Relaxed structures: ZrSe2

Superlattices of ZrSe2 and TiSe2 were built with (0001) interfaces. Each has n planes of Zr and then n of Ti, and n was varied. Each stands free: its atoms and lattice relaxed, so the two kinds of layer share one in-plane lattice. The two pure crystals are given unstrained, in the same structure.

ZrTiSe4 (P-3m1), 1 + 1 superlattice, relaxed in PBE+D3(BJ) (VASP):
{"group": "P-3m1", "cell": {"a": 3.615, "c": 11.837}, "sites": [["Se", "2d", "1/3", "2/3", 0.3601], ["Se", "2d", "1/3", "2/3", 0.8734], ["Ti", "1a", 0, 0, 0], ["Zr", "1b", 0, 0, 0.5]]}

ZrTiSe4 (P-3m1), 2 + 2 superlattice, relaxed in PBE+D3(BJ) (VASP):
{"group": "P-3m1", "cell": {"a": 3.614, "c": 23.697}, "sites": [["Se", "2d", "1/3", "2/3", 0.058], ["Se", "2d", "1/3", "2/3", 0.3014], ["Se", "2d", "1/3", "2/3", 0.5587], ["Se", "2d", "1/3", "2/3", 0.8154], ["Ti", "2c", 0, 0, 0.1214], ["Zr", "2c", 0, 0, 0.3714]]}
